Relaxed structures: RuRhNi2

Films of RuRhNi2 with (100) faces were cut to different thicknesses. Each has the bulk's composition, and bare surfaces. The in-plane lattice was held at the bulk's, and all atoms relaxed.

RuRhNi2 (I-4m2), relaxed in PBEsol:
{"group": "I-4m2", "cell": {"a": 3.583, "c": 7.424}, "sites": [["Ni", "2a", 0, 0, 0], ["Ni", "2d", 0, 0.5, 0.75], ["Rh", "2c", 0, 0.5, 0.25], ["Ru", "2b", 0, 0, 0.5]]}

RuRhNi2 (I-4m2), relaxed in r2SCAN+rVV10:
{"group": "I-4m2", "cell": {"a": 3.583, "c": 7.443}, "sites": [["Ni", "2a", 0, 0, 0], ["Ni", "2d", 0, 0.5, 0.75], ["Rh", "2c", 0, 0.5, 0.25], ["Ru", "2b", 0, 0, 0.5]]}

The (100) surface of RuRhNi2 (I-4m2), 3.6 Å film, relaxed in r2SCAN:
8
Lattice="3.594 0 0 0 7.4652 0 0 0 14.7917" pbc="T T F"
Rh 0 1.753 6.485
Ni 1.797 3.797 6.454
Ni 0 5.702 6.618
Ru 1.797 7.412 6.767
Ru 0 3.679 8.025
Ni 1.797 1.97 8.174
Ni 0 0.064 8.338
Rh 1.797 5.485 8.307

The (100) surface of RuRhNi2 (I-4m2), 3.6 Å film, relaxed in PBEsol:
8
Lattice="3.5835 0 0 0 7.4243 0 0 0 14.7917" pbc="T T F"
Rh 0 1.754 6.499
Ni 1.792 3.762 6.465
Ni 0 5.663 6.606
Ru 1.792 7.383 6.747
Ru 0 3.67 8.045
Ni 1.792 1.951 8.186
Ni 0 0.05 8.327
Rh 1.792 5.466 8.293

The (100) surface of RuRhNi2 (I-4m2), 3.6 Å film, relaxed in r2SCAN+rVV10:
8
Lattice="3.5823 0 0 0 7.4444 0 0 0 14.7917" pbc="T T F"
Rh 0 1.756 6.482
Ni 1.791 3.788 6.462
Ni 0 5.678 6.617
Ru 1.791 7.389 6.753
Ru 0 3.667 8.039
Ni 1.791 1.956 8.175
Ni 0 0.066 8.33
Rh 1.791 5.478 8.309

The (100) surface of RuRhNi2 (I-4m2), 5.4 Å film, relaxed in r2SCAN:
12
Lattice="3.594 0 0 0 7.4652 0 0 0 16.5834" pbc="T T F"
Rh 0 1.836 6.542
Ni 1.797 3.74 6.577
Ni 0 5.639 6.571
Ru 1.797 7.46 6.553
Ni 0 0.012 8.292
Ni 1.797 1.833 8.292
Ru 0 3.714 8.292
Rh 1.797 5.615 8.292
Rh 0 1.836 10.041
Ni 1.797 3.74 10.006
Ni 0 5.639 10.013
Ru 1.797 7.46 10.031

The (100) surface of RuRhNi2 (I-4m2), 5.4 Å film, relaxed in PBEsol:
12
Lattice="3.5835 0 0 0 7.4243 0 0 0 16.5834" pbc="T T F"
Rh 0 1.822 6.545
Ni 1.792 3.717 6.582
Ni 0 5.609 6.571
Ru 1.792 7.422 6.556
Ni 0 0.011 8.292
Ni 1.792 1.83 8.292
Ru 0 3.696 8.292
Rh 1.792 5.582 8.292
Rh 0 1.822 10.039
Ni 1.792 3.717 10.001
Ni 0 5.609 10.013
Ru 1.792 7.422 10.028

The (100) surface of RuRhNi2 (I-4m2), 5.4 Å film, relaxed in r2SCAN+rVV10:
12
Lattice="3.5823 0 0 0 7.4444 0 0 0 16.5834" pbc="T T F"
Rh 0 1.833 6.543
Ni 1.791 3.731 6.576
Ni 0 5.621 6.57
Ru 1.791 7.438 6.552
Ni 0 0.012 8.292
Ni 1.791 1.827 8.292
Ru 0 3.704 8.292
Rh 1.791 5.599 8.292
Rh 0 1.833 10.04
Ni 1.791 3.731 10.008
Ni 0 5.621 10.013
Ru 1.791 7.438 10.031

The (100) surface of RuRhNi2 (I-4m2), 7.2 Å film, relaxed in r2SCAN:
16
Lattice="3.594 0 0 0 7.4652 0 0 0 18.3751" pbc="T T F"
Rh 0 1.814 6.549
Ni 1.797 3.733 6.524
Ni 0 5.676 6.548
Ru 1.797 -0.001 6.589
Ru 0 3.731 8.174
Ni 1.797 1.838 8.29
Rh 1.797 5.609 8.272
Ni 0 7.46 8.345
Ni 1.797 3.727 10.03
Rh 0 1.877 10.103
Ni 0 5.571 10.085
Ru 1.797 7.464 10.201
Ni 1.797 1.944 11.827
Ru 0 3.732 11.786
Rh 1.797 5.546 11.826
Ni 0 0 11.851

The (100) surface of RuRhNi2 (I-4m2), 7.2 Å film, relaxed in PBEsol:
16
Lattice="3.5835 0 0 0 7.4243 0 0 0 18.3751" pbc="T T F"
Ni 1.792 3.711 6.536
Ru 1.792 0.001 6.59
Rh 0 1.804 6.554
Ni 0 5.639 6.554
Ru 0 3.711 8.191
Ni 1.792 1.834 8.291
Rh 1.792 5.577 8.275
Ni 0 7.421 8.338
Ni 1.792 3.708 10.037
Rh 0 1.865 10.1
Ni 0 5.546 10.084
Ru 1.792 7.423 10.184
Ni 1.792 1.926 11.821
Ru 0 3.714 11.785
Rh 1.792 5.516 11.821
Ni 0 7.423 11.839

The (100) surface of RuRhNi2 (I-4m2), 7.2 Å film, relaxed in r2SCAN+rVV10:
16
Lattice="3.5823 0 0 0 7.4444 0 0 0 18.3751" pbc="T T F"
Ni 1.791 3.725 6.526
Rh 0 1.812 6.551
Ni 0 5.657 6.551
Ru 1.791 7.442 6.589
Ru 0 3.72 8.181
Ni 1.791 1.833 8.29
Rh 1.791 5.594 8.276
Ni 0 7.44 8.345
Ni 1.791 3.717 10.03
Rh 0 1.872 10.099
Ni 0 5.555 10.085
Ru 1.791 7.442 10.194
Ni 0 0.003 11.849
Ni 1.791 1.934 11.824
Ru 0 3.72 11.786
Rh 1.791 5.534 11.824
